Computed properties of TaWMo4Al2 (R-3m)

The starting structure is that of TiWMo2 (Fm-3m), with Ti replaced by Al and half of the W replaced by Ta in one ordered arrangement.

Our DFT code relaxed the cell in r2SCAN, with our DFT code's soft PAW datasets, plane waves to 500 eV, Gaussian smearing of 0.1 eV. That geometry also served for the hybrid HSE06 (our DFT code). A copy was also relaxed with PBEsol (our DFT code).

Computing times, on virtual CPUs of a shared Intel Xeon server
Method | k-points | One run
r2SCAN (our DFT code) | 9×9×9 | 1.7 min on 1 CPU
r2SCAN (VASP) | 9×9×9 | not given
PBEsol (our DFT code) | 9×9×9 | 80 s on 1 CPU
r2SCAN+SOC (our DFT code) | 9×9×9 | 2.3 min on 2 CPUs
HSE06 (our DFT code) | 9×9×9 | 74 s on 12 CPUs
One run is the wall time to compute the 8-atom cell from scratch, at fixed geometry with those k-points, plus any analysis of its bands, orbitals and charges, which differs between methods.

HSE06 tends to make a metal's bands too wide and its moments too large, so a GGA is often nearer to measurement. The density of states is a broadened average over interpolated bands, and can be 20% or more from the value at the Fermi level itself.

The crystal is trigonal (R-3m). Its primitive cell in extended XYZ format, in Å:
8
Lattice="-2.228 -3.859 0 2.228 -3.859 0 -2.228 1.2863 7.2897" pbc="T T T"
Al 0 -2.573 1.789
Al -2.228 -3.859 5.501
Mo 0 -5.145 0.954
Mo -2.228 -3.859 2.773
Mo 0 -2.573 4.517
Mo -2.228 -1.286 6.336
Ta 0 0 0
W -2.228 -1.286 3.645

Property | Method and value
Formation energy (eV/atom) | r2SCAN gives −0.035, PBEsol gives −0.018
Volume per atom (Å³) | r2SCAN gives 15.67, PBEsol gives 15.42
Bulk modulus (GPa) | PBEsol gives 226
Density of states at E_F (states/eV per atom) | r2SCAN gives 0.85, HSE06 gives 0.70, PBEsol gives 0.87
Shear modulus (GPa) | PBEsol gives 68
Debye temperature from elasticity (K) | PBEsol gives 338

It has no band gap in r2SCAN, and the states at the Fermi level are mainly Mo d. It has none in HSE06 either.

At 0 K, PBEsol finds no imaginary vibration at the zone centre.